Relaxed structures from a DFT study of Rh on Si's site in Si (Fd-3m)

They can include metastable forms and reference structures, such as a clean host or a free molecule. Learned potentials proposed many of the starting structures, and made any amorphous part.

A periodic cell (RhSi53, charge -1), relaxed in r2SCAN:
54
Lattice="8.1665 -8.1665 0 8.1665 0 8.1665 0 -8.1665 8.1665" pbc="T T T"
Si 7.601 -6.262 1.893
Si 1.912 -0.559 1.893
Si 4.767 -3.4 2.016
Si 8.854 -10.171 3.339
Si 6.16 -7.478 3.342
Si 3.411 -4.753 3.396
Si 7.486 -8.847 4.729
Si 4.79 -6.128 4.726
Si 10.209 -6.125 4.735
Si 2.037 -3.379 4.73
Si 7.494 -3.414 4.741
Si 4.744 -0.674 4.738
Si 6.139 -10.196 6.122
Si 11.565 -10.206 6.114
Si 8.844 -7.486 6.108
Si 6.129 -4.768 6.111
Si 8.908 -12.918 6.165
Si 3.425 -7.423 6.16
Si 7.503 -11.558 7.476
Si 4.778 -8.831 7.474
Si 10.203 -8.844 7.475
Si 7.489 -6.126 7.477
Si 12.916 -6.135 7.479
Si 4.761 -3.407 7.456
Si 10.197 -3.412 7.48
Si 2.17 -6.012 7.596
Si 7.374 -0.775 7.66
Rh 8.857 -15.643 8.561
Si 6.157 -12.96 8.814
Si 3.375 -10.175 8.814
Si 11.651 -12.85 8.882
Si 14.199 -10.297 8.888
Si 8.853 -10.2 8.86
Si 6.135 -7.481 8.86
Si 11.558 -7.493 8.859
Si 8.842 -4.772 8.86
Si 10.223 -11.548 10.225
Si 12.902 -8.864 10.228
Si 7.496 -8.839 10.224
Si 4.789 -6.108 10.224
Si 10.201 -6.132 10.224
Si 7.467 -3.43 10.226
Si 11.531 -15.658 11.508
Si 8.84 -12.973 11.509
Si 14.314 -12.956 11.634
Si 6.119 -10.213 11.568
Si 11.541 -10.187 11.633
Si 8.848 -7.486 11.616
Si 12.93 -11.568 12.949
Si 10.194 -8.823 13.014
Si 7.508 -6.143 13.014
Si 14.285 -15.703 14.345
Si 11.556 -12.941 14.291
Si 8.799 -10.201 14.352

A periodic cell (RhSi53, charge -1, atomic moments summing to 0.9 μB), relaxed in r2SCAN:
54
Lattice="8.1665 -8.1665 0 8.1665 0 8.1665 0 -8.1665 8.1665" pbc="T T T"
Si 7.588 -6.229 2.036
Si 4.763 -3.403 2.02
Si 1.946 -0.573 2.039
Si 8.851 -10.187 3.404
Si 6.143 -7.481 3.405
Si 3.406 -4.761 3.403
Si 7.482 -8.85 4.771
Si 4.763 -6.123 4.757
Si 10.216 -6.117 4.777
Si 2.043 -3.404 4.758
Si 7.484 -3.402 4.754
Si 4.765 -0.684 4.754
Si 8.868 -12.942 6.126
Si 6.121 -10.212 6.137
Si 11.577 -10.215 6.127
Si 3.393 -7.464 6.124
Si 8.848 -7.485 6.135
Si 6.117 -4.756 6.127
Si 7.494 -11.583 7.477
Si 10.214 -8.851 7.486
Si 4.751 -8.838 7.476
Si 2.035 -6.138 7.51
Si 7.482 -6.118 7.486
Si 12.946 -6.131 7.477
Si 4.762 -3.403 7.498
Si 10.201 -3.385 7.478
Si 7.485 -0.673 7.501
Rh 8.844 -15.659 8.77
Si 11.562 -12.94 8.819
Si 14.297 -10.2 8.819
Si 6.175 -12.98 8.853
Si 3.354 -10.156 8.852
Si 8.849 -10.217 8.85
Si 6.116 -7.484 8.85
Si 11.579 -7.486 8.851
Si 8.846 -4.752 8.851
Si 10.214 -11.586 10.2
Si 7.487 -8.846 10.201
Si 12.953 -8.846 10.2
Si 4.748 -6.119 10.201
Si 10.209 -6.123 10.203
Si 7.485 -3.378 10.2
Si 11.556 -15.648 11.573
Si 8.851 -12.949 11.569
Si 14.296 -12.927 11.559
Si 6.122 -10.211 11.565
Si 11.571 -10.205 11.559
Si 8.847 -7.485 11.572
Si 12.932 -11.567 12.922
Si 10.213 -8.847 12.927
Si 7.485 -6.12 12.928
Si 14.298 -15.67 14.284
Si 11.577 -12.921 14.306
Si 8.83 -10.198 14.286

A periodic cell (RhSi53, charge -3), relaxed in r2SCAN:
54
Lattice="8.1665 -8.1665 0 8.1665 0 8.1665 0 -8.1665 8.1665" pbc="T T T"
Si 7.664 -6.332 1.971
Si 4.756 -3.41 1.984
Si 1.847 -0.488 1.972
Si 8.862 -10.156 3.373
Si 6.167 -7.474 3.377
Si 3.407 -4.76 3.396
Si 4.769 -6.135 4.729
Si 2.029 -3.397 4.726
Si 7.483 -3.424 4.723
Si 4.744 -0.686 4.724
Si 7.473 -8.86 4.753
Si 10.211 -6.122 4.758
Si 8.912 -12.941 6.125
Si 6.12 -10.216 6.144
Si 11.572 -10.227 6.114
Si 8.841 -7.492 6.126
Si 3.397 -7.421 6.123
Si 6.106 -4.76 6.115
Si 7.498 -11.603 7.471
Si 10.212 -8.865 7.475
Si 4.736 -8.835 7.468
Si 12.946 -6.15 7.467
Si 2.095 -6.083 7.515
Si 7.471 -6.119 7.475
Si 4.756 -3.409 7.498
Si 10.181 -3.381 7.47
Si 7.416 -0.735 7.518
Rh 8.84 -15.659 8.602
Si 11.584 -12.919 8.83
Si 14.263 -10.232 8.83
Si 6.198 -13.023 8.855
Si 8.85 -10.229 8.853
Si 3.314 -10.13 8.855
Si 6.107 -7.483 8.852
Si 11.575 -7.502 8.853
Si 8.83 -4.754 8.854
Si 10.214 -11.598 10.217
Si 7.481 -8.854 10.2
Si 12.945 -8.865 10.219
Si 4.74 -6.117 10.218
Si 10.199 -6.133 10.202
Si 7.47 -3.382 10.217
Si 11.513 -15.672 11.545
Si 8.824 -12.995 11.54
Si 14.307 -12.953 11.585
Si 6.105 -10.227 11.56
Si 11.542 -10.197 11.586
Si 8.84 -7.494 11.587
Si 12.925 -11.575 12.929
Si 10.195 -8.847 12.972
Si 7.486 -6.138 12.97
Si 14.281 -15.73 14.284
Si 11.563 -12.932 14.314
Si 8.768 -10.212 14.288

A periodic cell (RhSi53, charge -2, atomic moments summing to 0.4 μB), relaxed in r2SCAN:
54
Lattice="8.1665 -8.1665 0 8.1665 0 8.1665 0 -8.1665 8.1665" pbc="T T T"
Si 7.644 -6.297 1.93
Si 1.879 -0.511 1.93
Si 4.764 -3.402 1.992
Si 8.865 -10.159 3.353
Si 6.168 -7.468 3.357
Si 3.415 -4.751 3.393
Si 7.485 -8.847 4.738
Si 4.786 -6.127 4.726
Si 10.213 -6.119 4.742
Si 2.038 -3.381 4.726
Si 7.491 -3.419 4.728
Si 4.746 -0.676 4.728
Si 8.914 -12.92 6.14
Si 6.135 -10.2 6.13
Si 11.574 -10.213 6.114
Si 8.848 -7.484 6.116
Si 3.418 -7.418 6.138
Si 6.119 -4.758 6.114
Si 7.504 -11.576 7.472
Si 4.761 -8.829 7.47
Si 10.212 -8.849 7.477
Si 7.484 -6.119 7.477
Si 12.935 -6.139 7.472
Si 2.134 -6.044 7.543
Si 4.763 -3.402 7.481
Si 10.193 -3.393 7.474
Si 7.4 -0.75 7.568
Rh 8.852 -15.646 8.572
Si 6.185 -12.991 8.834
Si 11.617 -12.885 8.849
Si 3.344 -10.144 8.834
Si 14.242 -10.253 8.852
Si 8.854 -10.21 8.856
Si 6.124 -7.478 8.856
Si 11.571 -7.492 8.856
Si 8.841 -4.759 8.857
Si 10.225 -11.569 10.219
Si 12.929 -8.86 10.221
Si 7.492 -8.841 10.213
Si 4.768 -6.107 10.22
Si 10.204 -6.128 10.214
Si 7.472 -3.399 10.22
Si 11.527 -15.664 11.524
Si 8.833 -12.978 11.52
Si 14.314 -12.948 11.608
Si 6.114 -10.219 11.558
Si 11.548 -10.188 11.608
Si 8.848 -7.485 11.604
Si 12.931 -11.567 12.94
Si 10.199 -8.831 12.994
Si 7.5 -6.135 12.994
Si 14.281 -15.712 14.308
Si 11.562 -12.934 14.299
Si 8.786 -10.21 14.312

A periodic cell (RhSi127, atomic moments summing to 0.5 μB), relaxed in r2SCAN:
128
Lattice="10.8887 -10.8887 0 10.8887 0 10.8887 0 -10.8887 10.8887" pbc="T T T"
Si 10.261 -8.919 1.98
Si 7.499 -6.136 2.037
Si 4.753 -3.39 2.037
Si 1.973 -0.624 1.979
Si 11.558 -12.914 3.375
Si 8.861 -10.218 3.376
Si 6.128 -7.486 3.398
Si 3.403 -4.761 3.398
Si 7.495 -8.85 4.745
Si 10.212 -6.135 4.742
Si 2.039 -3.393 4.745
Si 4.754 -0.677 4.743
Si 10.204 -11.572 4.756
Si 12.932 -8.846 4.756
Si 4.764 -6.125 4.759
Si 7.489 -3.4 4.76
Si 11.571 -15.648 6.119
Si 8.847 -12.931 6.123
Si 14.291 -12.928 6.11
Si 6.13 -10.206 6.118
Si 11.568 -10.209 6.115
Si 3.404 -7.485 6.127
Si 8.849 -7.487 6.11
Si 6.126 -4.763 6.117
Si 10.209 -14.292 7.48
Si 7.486 -11.568 7.48
Si 12.931 -11.57 7.473
Si 4.768 -8.844 7.484
Si 10.208 -8.846 7.473
Si 15.651 -8.847 7.48
Si 2.045 -6.123 7.485
Si 7.489 -6.126 7.475
Si 12.931 -6.126 7.481
Si 4.763 -3.4 7.475
Si 10.207 -3.398 7.492
Si 7.489 -0.682 7.49
Si 8.849 -15.65 8.846
Si 14.296 -15.649 8.844
Si 6.128 -12.929 8.845
Si 11.571 -12.928 8.84
Si 17.013 -12.933 8.845
Si 8.85 -10.207 8.84
Si 14.289 -10.21 8.841
Si 6.129 -7.482 8.844
Si 11.568 -7.488 8.841
Si 8.844 -4.764 8.845
Si 11.578 -18.377 8.865
Si 3.404 -10.198 8.863
Si 10.214 -17.007 10.203
Si 7.491 -14.287 10.205
Si 12.932 -14.288 10.202
Si 4.772 -11.563 10.202
Si 10.21 -11.568 10.202
Si 15.651 -11.57 10.201
Si 18.365 -8.85 10.203
Si 2.105 -8.789 10.25
Si 7.49 -8.846 10.202
Si 12.93 -8.847 10.202
Si 4.788 -6.101 10.201
Si 10.208 -6.126 10.201
Si 15.649 -6.128 10.205
Si 7.467 -3.421 10.203
Si 12.927 -3.411 10.203
Si 10.164 -0.72 10.286
Rh 11.581 -21.084 11.45
Si 8.871 -18.4 11.545
Si 3.379 -12.906 11.545
Si 14.339 -18.328 11.574
Si 6.125 -15.652 11.557
Si 17.015 -15.651 11.566
Si 11.574 -15.649 11.569
Si 19.691 -12.974 11.581
Si 8.851 -12.927 11.57
Si 14.291 -12.929 11.568
Si 6.13 -10.204 11.568
Si 11.57 -10.208 11.567
Si 17.009 -10.212 11.57
Si 8.849 -7.486 11.568
Si 14.289 -7.488 11.57
Si 11.565 -4.768 11.57
Si 12.94 -17.005 12.926
Si 10.212 -14.29 12.928
Si 15.652 -14.292 12.926
Si 7.489 -11.567 12.928
Si 12.93 -11.568 12.93
Si 18.363 -11.578 12.931
Si 4.773 -8.838 12.926
Si 10.21 -8.847 12.93
Si 15.652 -8.848 12.929
Si 7.486 -6.125 12.926
Si 12.929 -6.125 12.929
Si 10.199 -3.413 12.93
Si 14.269 -21.086 14.256
Si 11.581 -18.399 14.255
Si 17.02 -18.373 14.296
Si 8.849 -15.653 14.286
Si 19.734 -15.661 14.297
Si 14.293 -15.647 14.296
Si 6.124 -12.929 14.286
Si 11.569 -12.928 14.294
Si 17.004 -12.932 14.298
Si 8.85 -10.209 14.294
Si 14.29 -10.207 14.294
Si 11.571 -7.487 14.294
Si 15.654 -17.013 15.651
Si 12.931 -14.285 15.656
Si 18.373 -14.292 15.651
Si 10.211 -11.567 15.657
Si 15.647 -11.567 15.658
Si 7.492 -8.847 15.656
Si 12.93 -8.848 15.657
Si 10.21 -6.13 15.658
Si 17.01 -21.096 17.009
Si 14.291 -18.376 17.01
Si 19.742 -18.382 17.027
Si 11.571 -15.655 17.009
Si 17.014 -15.653 17.016
Si 8.848 -12.929 17.017
Si 14.285 -12.923 17.027
Si 11.57 -10.208 17.024
Si 18.376 -17.015 18.376
Si 15.652 -14.289 18.376
Si 12.927 -11.56 18.395
Si 10.217 -8.852 18.395
Si 17.01 -18.375 19.733
Si 14.291 -15.655 19.733
Si 19.747 -21.1 19.764
Si 11.567 -12.916 19.766

A periodic cell (RhSi127, charge -1), relaxed in r2SCAN:
128
Lattice="10.8887 -10.8887 0 10.8887 0 10.8887 0 -10.8887 10.8887" pbc="T T T"
Si 10.328 -8.991 1.914
Si 1.908 -0.544 1.907
Si 7.509 -6.146 2.027
Si 4.743 -3.379 2.028
Si 11.566 -12.883 3.34
Si 8.882 -10.213 3.347
Si 6.134 -7.487 3.396
Si 3.401 -4.752 3.395
Si 10.202 -11.575 4.746
Si 7.509 -8.862 4.731
Si 12.935 -8.842 4.743
Si 10.228 -6.15 4.728
Si 2.025 -3.375 4.727
Si 4.74 -0.661 4.728
Si 4.767 -6.121 4.754
Si 7.486 -3.403 4.754
Si 11.579 -15.638 6.115
Si 8.851 -12.928 6.123
Si 14.283 -12.919 6.096
Si 6.139 -10.2 6.115
Si 11.569 -10.208 6.102
Si 3.411 -7.479 6.127
Si 8.858 -7.494 6.096
Si 6.126 -4.762 6.117
Si 10.21 -14.292 7.485
Si 7.488 -11.568 7.484
Si 12.927 -11.565 7.472
Si 4.775 -8.843 7.483
Si 10.213 -8.849 7.473
Si 15.652 -8.847 7.484
Si 2.045 -6.119 7.485
Si 7.5 -6.133 7.462
Si 12.93 -6.124 7.484
Si 4.754 -3.39 7.463
Si 10.21 -3.401 7.492
Si 7.483 -0.681 7.487
Si 14.299 -15.639 8.838
Si 11.573 -12.926 8.842
Si 17.003 -12.934 8.839
Si 8.852 -10.205 8.842
Si 14.288 -10.21 8.842
Si 6.141 -7.478 8.837
Si 11.568 -7.488 8.842
Si 8.844 -4.773 8.839
Si 11.619 -18.381 8.893
Si 8.857 -15.655 8.857
Si 6.127 -12.923 8.856
Si 3.407 -10.162 8.886
Si 10.222 -17.021 10.212
Si 7.491 -14.289 10.212
Si 12.931 -14.288 10.208
Si 4.764 -11.557 10.21
Si 10.211 -11.567 10.208
Si 15.65 -11.569 10.208
Si 18.376 -8.857 10.211
Si 7.492 -8.845 10.207
Si 12.93 -8.847 10.208
Si 4.816 -6.075 10.192
Si 10.21 -6.126 10.208
Si 15.65 -6.125 10.212
Si 7.443 -3.447 10.192
Si 12.921 -3.396 10.212
Si 2.172 -8.737 10.321
Si 10.098 -0.778 10.352
Rh 11.575 -21.082 11.3
Si 8.892 -18.422 11.563
Si 14.4 -18.271 11.581
Si 6.126 -15.651 11.57
Si 11.578 -15.653 11.574
Si 17.016 -15.648 11.583
Si 19.633 -13.03 11.588
Si 3.359 -12.881 11.563
Si 8.852 -12.927 11.575
Si 14.291 -12.929 11.572
Si 6.129 -10.2 11.574
Si 11.57 -10.207 11.573
Si 17.012 -10.215 11.575
Si 8.85 -7.485 11.573
Si 14.289 -7.487 11.575
Si 11.563 -4.763 11.575
Si 12.949 -17.005 12.938
Si 10.216 -14.29 12.935
Si 15.647 -14.289 12.942
Si 7.49 -11.562 12.935
Si 12.931 -11.568 12.938
Si 18.356 -11.589 12.944
Si 15.651 -8.851 12.935
Si 4.781 -8.828 12.94
Si 10.21 -8.846 12.938
Si 7.49 -6.127 12.941
Si 12.926 -6.125 12.935
Si 10.19 -3.416 12.942
Si 14.25 -21.093 14.228
Si 11.569 -18.423 14.226
Si 17.03 -18.376 14.314
Si 8.851 -15.661 14.285
Si 19.738 -15.668 14.315
Si 14.287 -15.641 14.312
Si 6.118 -12.926 14.285
Si 11.571 -12.927 14.305
Si 16.994 -12.929 14.316
Si 8.852 -10.207 14.305
Si 14.289 -10.207 14.305
Si 11.57 -7.488 14.305
Si 15.657 -17.01 15.662
Si 12.932 -14.279 15.679
Si 18.371 -14.294 15.663
Si 10.213 -11.565 15.672
Si 15.638 -11.568 15.681
Si 7.501 -8.845 15.68
Si 12.929 -8.849 15.671
Si 10.209 -6.138 15.68
Si 17.003 -21.103 17.006
Si 14.288 -18.377 17.009
Si 11.561 -15.661 17.007
Si 17.014 -15.652 17.03
Si 8.843 -12.935 17.017
Si 11.571 -10.207 17.047
Si 19.758 -18.395 17.062
Si 14.27 -12.909 17.062
Si 18.379 -17.017 18.39
Si 15.65 -14.287 18.39
Si 12.914 -11.548 18.446
Si 10.229 -8.865 18.446
Si 17.013 -18.381 19.744
Si 14.284 -15.65 19.745
Si 19.743 -21.139 19.784
Si 11.525 -12.914 19.792

A periodic cell (RhSi127, charge +1), relaxed in r2SCAN:
128
Lattice="10.8887 -10.8887 0 10.8887 0 10.8887 0 -10.8887 10.8887" pbc="T T T"
Si 10.22 -8.859 2.029
Si 7.487 -6.125 2.048
Si 4.765 -3.403 2.049
Si 2.033 -0.671 2.033
Si 11.553 -12.928 3.399
Si 8.849 -10.222 3.398
Si 6.122 -7.489 3.397
Si 3.4 -4.767 3.397
Si 10.208 -11.568 4.767
Si 7.484 -8.838 4.763
Si 12.93 -8.846 4.766
Si 4.765 -6.124 4.763
Si 10.2 -6.122 4.763
Si 2.05 -3.405 4.763
Si 7.486 -3.404 4.763
Si 4.767 -0.69 4.764
Si 11.562 -15.654 6.125
Si 8.844 -12.932 6.122
Si 14.286 -12.925 6.126
Si 6.122 -10.214 6.124
Si 11.569 -10.207 6.122
Si 3.399 -7.489 6.119
Si 8.852 -7.49 6.124
Si 6.125 -4.763 6.123
Si 10.207 -14.29 7.484
Si 7.486 -11.569 7.483
Si 12.927 -11.565 7.488
Si 10.212 -8.85 7.487
Si 4.761 -8.837 7.487
Si 15.652 -8.845 7.483
Si 2.051 -6.128 7.487
Si 7.487 -6.125 7.481
Si 12.931 -6.125 7.482
Si 4.764 -3.402 7.481
Si 10.199 -3.401 7.486
Si 7.488 -0.691 7.486
Si 11.552 -18.378 8.85
Si 8.844 -15.65 8.841
Si 14.287 -15.647 8.849
Si 6.126 -12.932 8.841
Si 11.567 -12.93 8.844
Si 17.008 -12.926 8.849
Si 3.398 -10.224 8.849
Si 8.847 -10.209 8.844
Si 14.291 -10.205 8.844
Si 6.13 -7.489 8.848
Si 11.572 -7.486 8.843
Si 8.851 -4.768 8.849
Si 10.205 -17.008 10.206
Si 7.485 -14.291 10.205
Si 12.925 -14.288 10.21
Si 4.769 -11.571 10.206
Si 10.209 -11.568 10.206
Si 15.649 -11.563 10.209
Si 2.027 -8.861 10.222
Si 7.489 -8.852 10.209
Si 12.93 -8.847 10.206
Si 18.37 -8.843 10.205
Si 4.762 -6.127 10.197
Si 10.214 -6.128 10.209
Si 15.653 -6.124 10.204
Si 7.487 -3.401 10.197
Si 12.932 -3.406 10.204
Si 10.222 -0.665 10.222
Rh 11.572 -21.099 11.572
Si 8.851 -18.378 11.554
Si 14.288 -18.377 11.587
Si 6.125 -15.652 11.561
Si 11.565 -15.651 11.568
Si 17.013 -15.652 11.574
Si 3.399 -12.927 11.553
Si 8.847 -12.93 11.563
Si 14.291 -12.93 11.567
Si 19.738 -12.927 11.586
Si 6.126 -10.212 11.567
Si 11.569 -10.208 11.566
Si 17.013 -10.203 11.566
Si 8.847 -7.485 11.566
Si 14.292 -7.485 11.563
Si 11.573 -4.764 11.566
Si 12.928 -17.006 12.93
Si 10.209 -14.286 12.926
Si 15.651 -14.29 12.929
Si 7.491 -11.568 12.926
Si 12.93 -11.569 12.926
Si 18.368 -11.566 12.928
Si 4.771 -8.849 12.929
Si 10.209 -8.847 12.926
Si 15.648 -8.848 12.926
Si 7.487 -6.126 12.928
Si 12.93 -6.129 12.926
Si 10.211 -3.41 12.928
Si 14.29 -21.081 14.289
Si 11.582 -18.377 14.286
Si 17.014 -18.372 14.29
Si 14.293 -15.651 14.29
Si 19.734 -15.652 14.289
Si 8.851 -15.649 14.286
Si 6.129 -12.927 14.286
Si 11.572 -12.929 14.288
Si 17.014 -12.931 14.289
Si 8.848 -10.206 14.288
Si 14.291 -10.209 14.288
Si 11.567 -7.486 14.288
Si 15.653 -17.012 15.649
Si 12.931 -14.29 15.649
Si 18.374 -14.291 15.649
Si 10.211 -11.567 15.646
Si 15.652 -11.57 15.649
Si 7.487 -8.846 15.648
Si 12.927 -8.85 15.647
Si 10.208 -6.125 15.648
Si 17.016 -21.089 17.012
Si 14.293 -18.372 17.01
Si 19.734 -18.372 17.008
Si 17.013 -15.652 17.01
Si 11.575 -15.65 17.012
Si 8.851 -12.926 17.008
Si 14.293 -12.931 17.009
Si 11.568 -10.209 17.01
Si 18.375 -17.013 18.371
Si 15.652 -14.291 18.371
Si 12.931 -11.57 18.367
Si 10.207 -8.846 18.366
Si 19.739 -21.08 19.737
Si 17.012 -18.371 19.73
Si 14.293 -15.653 19.73
Si 11.584 -12.925 19.737

A periodic cell (RhSi127, atomic moments summing to 0.5 μB), relaxed in r2SCAN:
128
Lattice="10.8887 -10.8887 0 10.8887 0 10.8887 0 -10.8887 10.8887" pbc="T T T"
Si 10.254 -8.888 2.026
Si 7.495 -6.133 2.033
Si 4.751 -3.389 2.03
Si 1.976 -0.617 1.976
Si 11.556 -12.908 3.373
Si 8.857 -10.216 3.39
Si 6.128 -7.484 3.397
Si 3.403 -4.757 3.394
Si 2.038 -3.389 4.743
Si 4.751 -0.675 4.743
Si 10.205 -11.572 4.763
Si 7.492 -8.847 4.752
Si 12.933 -8.843 4.763
Si 4.763 -6.122 4.758
Si 10.211 -6.128 4.753
Si 7.485 -3.399 4.757
Si 11.571 -15.647 6.116
Si 8.847 -12.933 6.126
Si 14.29 -12.927 6.11
Si 6.13 -10.207 6.118
Si 11.569 -10.208 6.118
Si 3.404 -7.485 6.124
Si 8.849 -7.486 6.113
Si 6.127 -4.763 6.117
Si 10.21 -14.294 7.485
Si 7.487 -11.568 7.484
Si 12.931 -11.569 7.477
Si 4.77 -8.845 7.481
Si 10.208 -8.846 7.478
Si 15.655 -8.849 7.486
Si 2.045 -6.124 7.485
Si 7.488 -6.125 7.478
Si 12.929 -6.125 7.483
Si 4.763 -3.4 7.474
Si 10.209 -3.406 7.482
Si 7.488 -0.681 7.486
Si 8.85 -15.655 8.848
Si 14.294 -15.648 8.841
Si 6.128 -12.932 8.845
Si 11.571 -12.928 8.841
Si 17.012 -12.93 8.841
Si 8.85 -10.207 8.842
Si 14.29 -10.21 8.842
Si 6.129 -7.485 8.842
Si 11.568 -7.488 8.842
Si 8.848 -4.765 8.841
Si 11.576 -18.385 8.86
Si 3.405 -10.207 8.85
Si 10.216 -17.014 10.208
Si 7.49 -14.291 10.208
Si 12.931 -14.289 10.204
Si 4.769 -11.565 10.203
Si 10.21 -11.568 10.205
Si 15.651 -11.57 10.204
Si 18.378 -8.855 10.209
Si 2.078 -8.837 10.235
Si 7.49 -8.846 10.204
Si 12.93 -8.848 10.205
Si 4.777 -6.112 10.198
Si 10.209 -6.126 10.204
Si 15.653 -6.129 10.208
Si 7.477 -3.412 10.198
Si 12.928 -3.407 10.203
Si 10.207 -0.714 10.239
Rh 11.547 -21.069 11.499
Si 8.87 -18.395 11.56
Si 14.313 -18.354 11.575
Si 6.124 -15.651 11.563
Si 17.016 -15.651 11.573
Si 11.573 -15.649 11.567
Si 3.378 -12.905 11.551
Si 8.85 -12.928 11.569
Si 14.29 -12.928 11.567
Si 19.719 -12.949 11.575
Si 6.128 -10.205 11.566
Si 11.57 -10.208 11.567
Si 17.011 -10.211 11.567
Si 8.85 -7.487 11.567
Si 14.29 -7.488 11.57
Si 11.567 -4.766 11.566
Si 12.934 -17.009 12.929
Si 10.211 -14.291 12.93
Si 15.651 -14.289 12.929
Si 7.487 -11.566 12.929
Si 12.93 -11.569 12.931
Si 18.371 -11.572 12.929
Si 4.772 -8.841 12.929
Si 10.21 -8.847 12.931
Si 15.653 -8.848 12.93
Si 7.489 -6.127 12.93
Si 12.929 -6.124 12.929
Si 10.203 -3.411 12.93
Si 14.268 -21.083 14.26
Si 11.579 -18.381 14.28
Si 17.018 -18.372 14.295
Si 8.847 -15.655 14.286
Si 19.734 -15.657 14.295
Si 14.294 -15.649 14.292
Si 6.119 -12.928 14.282
Si 11.569 -12.929 14.293
Si 17.012 -12.931 14.291
Si 8.849 -10.208 14.292
Si 14.291 -10.207 14.292
Si 11.57 -7.486 14.292
Si 15.652 -17.013 15.654
Si 12.931 -14.291 15.653
Si 18.374 -14.291 15.653
Si 10.21 -11.568 15.655
Si 15.653 -11.569 15.653
Si 7.489 -8.847 15.655
Si 12.93 -8.848 15.654
Si 10.209 -6.127 15.655
Si 17.01 -21.097 17.006
Si 14.294 -18.375 17.015
Si 19.74 -18.378 17.02
Si 11.569 -15.655 17.007
Si 17.014 -15.652 17.014
Si 8.848 -12.931 17.013
Si 14.29 -12.927 17.016
Si 11.571 -10.208 17.018
Si 18.376 -17.015 18.376
Si 15.652 -14.29 18.375
Si 12.93 -11.567 18.381
Si 10.214 -8.85 18.384
Si 17.018 -18.378 19.737
Si 14.293 -15.655 19.734
Si 11.571 -12.93 19.739
Si 19.751 -21.102 19.75

A periodic cell (RhSi53, charge +1), relaxed in r2SCAN:
54
Lattice="8.1665 -8.1665 0 8.1665 0 8.1665 0 -8.1665 8.1665" pbc="T T T"
Si 2.059 -0.697 2.05
Si 7.471 -6.109 2.051
Si 4.765 -3.404 2.068
Si 8.825 -10.217 3.411
Si 6.117 -7.505 3.411
Si 3.396 -4.773 3.411
Si 7.492 -8.84 4.769
Si 4.754 -6.119 4.778
Si 10.205 -6.132 4.77
Si 2.05 -3.415 4.778
Si 7.476 -3.395 4.777
Si 4.772 -0.691 4.777
Si 8.818 -12.949 6.14
Si 6.128 -10.204 6.118
Si 11.568 -10.21 6.136
Si 3.386 -7.512 6.14
Si 8.848 -7.487 6.136
Si 6.125 -4.767 6.136
Si 7.488 -11.553 7.479
Si 4.779 -8.845 7.48
Si 10.209 -8.848 7.489
Si 2.011 -6.157 7.516
Si 7.488 -6.127 7.488
Si 12.917 -6.129 7.481
Si 4.763 -3.405 7.484
Si 10.208 -3.419 7.481
Si 7.513 -0.656 7.509
Si 6.119 -12.923 8.811
Si 11.561 -12.94 8.846
Si 3.412 -10.217 8.811
Si 14.298 -10.204 8.847
Rh 8.843 -15.658 8.913
Si 8.848 -10.207 8.852
Si 6.129 -7.488 8.853
Si 11.566 -7.486 8.852
Si 8.848 -4.769 8.852
Si 10.214 -11.566 10.197
Si 7.491 -8.846 10.207
Si 12.931 -8.848 10.197
Si 4.767 -6.123 10.197
Si 10.205 -6.129 10.208
Si 7.487 -3.406 10.197
Si 11.579 -15.631 11.575
Si 8.875 -12.923 11.576
Si 14.284 -12.922 11.562
Si 6.133 -10.201 11.576
Si 11.581 -10.216 11.564
Si 8.847 -7.487 11.572
Si 12.932 -11.571 12.931
Si 10.217 -8.851 12.911
Si 7.482 -6.119 12.911
Si 14.308 -15.626 14.301
Si 11.568 -12.936 14.287
Si 8.88 -10.195 14.301

A periodic cell (RhSi53, charge +1), relaxed in HSE06:
54
Lattice="8.1665 -8.1665 0 8.1665 0 8.1665 0 -8.1665 8.1665" pbc="T T T"
Si 7.471 -6.104 2.048
Si 2.061 -0.698 2.048
Si 4.764 -3.402 2.067
Si 8.819 -10.218 3.407
Si 6.113 -7.508 3.405
Si 3.394 -4.774 3.405
Si 7.488 -8.841 4.763
Si 4.754 -6.115 4.773
Si 10.209 -6.126 4.765
Si 2.054 -3.413 4.773
Si 7.473 -3.394 4.772
Si 4.772 -0.692 4.772
Si 8.814 -12.943 6.134
Si 6.123 -10.207 6.109
Si 11.566 -10.206 6.132
Si 3.388 -7.514 6.134
Si 8.849 -7.486 6.125
Si 6.125 -4.766 6.133
Si 7.487 -11.547 7.474
Si 4.784 -8.843 7.474
Si 10.208 -8.843 7.48
Si 2.005 -6.16 7.509
Si 7.49 -6.127 7.478
Si 12.914 -6.125 7.474
Si 4.762 -3.402 7.476
Si 10.209 -3.421 7.475
Si 7.517 -0.652 7.5
Si 6.117 -12.919 8.803
Si 11.559 -12.939 8.84
Si 3.414 -10.216 8.803
Si 8.85 -10.203 8.845
Si 14.299 -10.202 8.841
Si 6.13 -7.482 8.846
Si 11.566 -7.485 8.846
Si 8.845 -4.768 8.845
Rh 8.843 -15.658 8.909
Si 10.217 -11.56 10.189
Si 7.49 -8.843 10.197
Si 12.929 -8.848 10.189
Si 4.769 -6.118 10.19
Si 10.206 -6.126 10.197
Si 7.483 -3.405 10.19
Si 11.582 -15.624 11.571
Si 8.881 -12.916 11.57
Si 14.289 -12.924 11.558
Si 6.136 -10.197 11.57
Si 11.577 -10.209 11.559
Si 8.847 -7.484 11.562
Si 12.933 -11.568 12.914
Si 10.214 -8.845 12.904
Si 7.485 -6.12 12.905
Si 14.305 -15.619 14.295
Si 11.573 -12.927 14.277
Si 8.886 -10.196 14.294
